Relaxed structures: CaSn2Te3

Films of CaSn2Te3 were cut with (001), (010) or (100) faces. Each has the bulk's composition, and bare surfaces. Indices refer to the conventional cell of the ordered crystal (Immm). On the cubic axes of the simpler crystal in which Ca and Sn aren't told apart, (001) is of the type {110}, (010) is of the type {100} and (100) is of the type {110}. The in-plane lattice was held at the bulk's, and all atoms relaxed.

The (001) surface of CaSn2Te3 (Immm), 13.4 Å film, relaxed in HSE06:
12
Lattice="6.3565 0 0 0 4.5204 0 0 0 24.1997" pbc="T T F"
Te 3.178 0 6.405
Sn 0 0 6.693
Ca 3.178 2.26 8.431
Te 0 2.26 8.708
Te 3.178 0 11.006
Sn 0 0 11.135
Sn 3.178 2.26 13.064
Te 0 2.26 13.193
Te 3.178 0 15.491
Ca 0 0 15.768
Sn 3.178 2.26 17.507
Te 0 2.26 17.795

The (001) surface of CaSn2Te3 (Immm), 13.4 Å film, relaxed in PBEsol:
12
Lattice="6.2853 0 0 0 4.4672 0 0 0 24.1997" pbc="T T F"
Te 3.143 0 6.407
Sn 0 0 6.834
Ca 3.143 2.234 8.459
Te 0 2.234 8.842
Te 3.143 0 10.959
Sn 0 0 11.176
Sn 3.143 2.234 13.023
Te 0 2.234 13.24
Te 3.143 0 15.358
Ca 0 0 15.741
Sn 3.143 2.234 17.366
Te 0 2.234 17.793

The (001) surface of CaSn2Te3 (Immm), 13.4 Å film, relaxed in r2SCAN:
12
Lattice="6.3677 0 0 0 4.5271 0 0 0 24.1997" pbc="T T F"
Te 3.184 0 6.401
Sn 0 0 6.689
Ca 3.184 2.264 8.428
Te 0 2.264 8.708
Te 3.184 0 10.996
Sn 0 0 11.138
Sn 3.184 2.264 13.062
Te 0 2.264 13.204
Te 3.184 0 15.492
Ca 0 0 15.772
Sn 3.184 2.264 17.511
Te 0 2.264 17.798

The (010) surface of CaSn2Te3 (Immm), 9.4 Å film, relaxed in HSE06:
18
Lattice="13.5896 0 0 0 4.5204 0 0 0 19.2853" pbc="T T F"
Te 0 0 6.5
Te 4.536 0 6.46
Te 9.054 0 6.46
Sn 2.256 2.26 6.616
Ca 6.795 2.26 6.562
Sn 11.334 2.26 6.616
Ca 0 0 9.643
Sn 4.598 0 9.643
Sn 8.992 0 9.643
Te 2.288 2.26 9.643
Te 6.795 2.26 9.643
Te 11.301 2.26 9.643
Sn 2.256 2.26 12.669
Ca 6.795 2.26 12.723
Sn 11.334 2.26 12.669
Te 0 0 12.786
Te 4.536 0 12.826
Te 9.054 0 12.826

The (010) surface of CaSn2Te3 (Immm), 9.4 Å film, relaxed in PBEsol:
18
Lattice="13.4383 0 0 0 4.4672 0 0 0 19.2853" pbc="T T F"
Te 0 0 6.514
Te 4.483 0 6.49
Te 8.955 0 6.49
Sn 2.229 2.234 6.641
Ca 6.719 2.234 6.593
Sn 11.209 2.234 6.641
Ca 0 0 9.643
Sn 4.541 0 9.643
Sn 8.897 0 9.643
Te 2.262 2.234 9.643
Te 6.719 2.234 9.643
Te 11.177 2.234 9.643
Sn 2.229 2.234 12.645
Sn 11.209 2.234 12.645
Ca 6.719 2.234 12.692
Te 0 0 12.772
Te 4.483 0 12.795
Te 8.955 0 12.795

The (010) surface of CaSn2Te3 (Immm), 9.4 Å film, relaxed in r2SCAN:
18
Lattice="13.6124 0 0 0 4.5271 0 0 0 19.2853" pbc="T T F"
Te 0 0 6.495
Te 4.549 0 6.454
Te 9.063 0 6.454
Sn 2.26 2.264 6.612
Ca 6.806 2.264 6.558
Sn 11.353 2.264 6.612
Ca 0 0 9.643
Sn 4.605 0 9.643
Sn 9.007 0 9.643
Te 2.287 2.264 9.643
Te 6.806 2.264 9.643
Te 11.326 2.264 9.643
Sn 2.26 2.264 12.674
Ca 6.806 2.264 12.727
Sn 11.353 2.264 12.674
Te 0 0 12.791
Te 4.549 0 12.831
Te 9.063 0 12.831

The (100) surface of CaSn2Te3 (Immm), 11.2 Å film, relaxed in HSE06:
30
Lattice="13.5896 0 0 0 6.3565 0 0 0 21.9344" pbc="T T F"
Te 2.281 0 6.433
Te 6.795 0 6.388
Te 11.309 0 6.433
Sn 2.197 3.178 6.631
Ca 6.795 3.178 6.635
Sn 11.393 3.178 6.631
Sn 4.524 0 8.508
Sn 9.066 0 8.508
Ca 0 0 8.619
Te 0 3.178 8.666
Te 4.48 3.178 8.675
Te 9.11 3.178 8.675
Te 2.218 0 10.967
Te 6.795 0 10.967
Te 11.371 0 10.967
Sn 2.27 3.178 10.967
Ca 6.795 3.178 10.967
Sn 11.32 3.178 10.967
Ca 0 0 13.315
Te 0 3.178 13.269
Te 4.48 3.178 13.26
Te 9.11 3.178 13.26
Sn 4.524 0 13.427
Sn 9.066 0 13.427
Sn 2.197 3.178 15.304
Ca 6.795 3.178 15.299
Sn 11.393 3.178 15.304
Te 2.281 0 15.501
Te 6.795 0 15.546
Te 11.309 0 15.501

The (100) surface of CaSn2Te3 (Immm), 11.2 Å film, relaxed in PBEsol:
30
Lattice="13.4383 0 0 0 6.2853 0 0 0 21.9344" pbc="T T F"
Te 6.719 0 6.448
Te 2.248 0 6.478
Te 11.19 0 6.478
Sn 2.162 3.143 6.681
Ca 6.719 3.143 6.666
Sn 11.277 3.143 6.681
Ca 0 0 8.648
Sn 4.475 0 8.561
Sn 8.964 0 8.561
Te 0 3.143 8.739
Te 4.451 3.143 8.713
Te 8.987 3.143 8.713
Te 2.212 0 10.967
Te 6.719 0 10.967
Te 11.226 0 10.967
Sn 2.242 3.143 10.967
Ca 6.719 3.143 10.967
Sn 11.196 3.143 10.967
Te 0 3.143 13.195
Te 4.451 3.143 13.221
Te 8.987 3.143 13.221
Ca 0 0 13.287
Sn 4.475 0 13.374
Sn 8.964 0 13.374
Sn 2.162 3.143 15.253
Ca 6.719 3.143 15.268
Sn 11.277 3.143 15.253
Te 2.248 0 15.457
Te 6.719 0 15.487
Te 11.19 0 15.457

The (100) surface of CaSn2Te3 (Immm), 11.2 Å film, relaxed in r2SCAN:
30
Lattice="13.6124 0 0 0 6.3677 0 0 0 21.9344" pbc="T T F"
Te 2.279 0 6.43
Te 6.806 0 6.379
Te 11.333 0 6.43
Sn 2.193 3.184 6.625
Ca 6.806 3.184 6.624
Sn 11.419 3.184 6.625
Sn 4.53 0 8.502
Sn 9.083 0 8.502
Ca 0 0 8.619
Te 0 3.184 8.672
Te 4.494 3.184 8.671
Te 9.118 3.184 8.671
Te 2.222 0 10.967
Te 6.806 0 10.967
Te 11.39 0 10.967
Sn 2.28 3.184 10.967
Ca 6.806 3.184 10.967
Sn 11.333 3.184 10.967
Ca 0 0 13.315
Te 0 3.184 13.263
Te 4.494 3.184 13.263
Te 9.118 3.184 13.263
Sn 4.53 0 13.433
Sn 9.083 0 13.433
Sn 2.193 3.184 15.309
Ca 6.806 3.184 15.311
Sn 11.419 3.184 15.309
Te 2.279 0 15.504
Te 11.333 0 15.504
Te 6.806 0 15.555
